Relaxed structures: RuAl2

A uniaxial stress strained RuAl2 along [100]. Positive strain is tensile. Indices refer to the conventional cell of the ordered crystal (Fddd). The atoms and the rest of the lattice relaxed, so that the only stress is the imposed one.

RuAl2 (Fddd), -2% uniaxial strain along [100], relaxed in r2SCAN (VASP):
{"group": "Fddd", "origin": 2, "cell": {"a": 4.61, "b": 8.008, "c": 8.822}, "sites": [["Al", "16f", 0.125, 0.2947, 0.125], ["Ru", "8b", 0.125, 0.125, 0.625]]}

RuAl2 (Fddd), -2% uniaxial strain along [100], relaxed in PBEsol (GPAW):
{"group": "Fddd", "origin": 2, "cell": {"a": 4.613, "b": 8.018, "c": 8.824}, "sites": [["Al", "16f", 0.125, 0.2948, 0.125], ["Ru", "8b", 0.125, 0.125, 0.625]]}

RuAl2 (Fddd), -1% uniaxial strain along [100], relaxed in r2SCAN (VASP):
{"group": "Fddd", "origin": 2, "cell": {"a": 4.657, "b": 7.991, "c": 8.802}, "sites": [["Al", "16f", 0.125, 0.2953, 0.125], ["Ru", "8b", 0.125, 0.125, 0.625]]}

RuAl2 (Fddd), -1% uniaxial strain along [100], relaxed in PBEsol (GPAW):
{"group": "Fddd", "origin": 2, "cell": {"a": 4.66, "b": 8.001, "c": 8.803}, "sites": [["Al", "16f", 0.125, 0.2954, 0.125], ["Ru", "8b", 0.125, 0.125, 0.625]]}

RuAl2 (Fddd), +1% uniaxial strain along [100], relaxed in r2SCAN (VASP):
{"group": "Fddd", "origin": 2, "cell": {"a": 4.751, "b": 7.965, "c": 8.761}, "sites": [["Al", "16f", 0.125, 0.2965, 0.125], ["Ru", "8b", 0.125, 0.125, 0.625]]}

RuAl2 (Fddd), +1% uniaxial strain along [100], relaxed in PBEsol (GPAW):
{"group": "Fddd", "origin": 2, "cell": {"a": 4.754, "b": 7.975, "c": 8.76}, "sites": [["Al", "16f", 0.125, 0.2966, 0.125], ["Ru", "8b", 0.125, 0.125, 0.625]]}

RuAl2 (Fddd), +2% uniaxial strain along [100], relaxed in r2SCAN (VASP):
{"group": "Fddd", "origin": 2, "cell": {"a": 4.798, "b": 7.954, "c": 8.74}, "sites": [["Al", "16f", 0.125, 0.2971, 0.125], ["Ru", "8b", 0.125, 0.125, 0.625]]}

RuAl2 (Fddd), +2% uniaxial strain along [100], relaxed in PBEsol (GPAW):
{"group": "Fddd", "origin": 2, "cell": {"a": 4.801, "b": 7.965, "c": 8.738}, "sites": [["Al", "16f", 0.125, 0.2973, 0.125], ["Ru", "8b", 0.125, 0.125, 0.625]]}

RuAl2 (Fddd), +2% uniaxial strain along [100], relaxed in AM05 (VASP):
{"group": "Fddd", "origin": 2, "cell": {"a": 4.795, "b": 7.939, "c": 8.728}, "sites": [["Al", "16f", 0.125, 0.2971, 0.125], ["Ru", "8b", 0.125, 0.125, 0.625]]}

RuAl2 (Fddd), +2% uniaxial strain along [100], other dimensions held, relaxed in r2SCAN (VASP):
{"group": "Fddd", "origin": 2, "cell": {"a": 4.798, "b": 7.977, "c": 8.782}, "sites": [["Al", "16f", 0.125, 0.297, 0.125], ["Ru", "8b", 0.125, 0.125, 0.625]]}

RuAl2 (Fddd), +2% uniaxial strain along [100], other dimensions held, relaxed in PBEsol (GPAW):
{"group": "Fddd", "origin": 2, "cell": {"a": 4.801, "b": 7.987, "c": 8.781}, "sites": [["Al", "16f", 0.125, 0.2972, 0.125], ["Ru", "8b", 0.125, 0.125, 0.625]]}
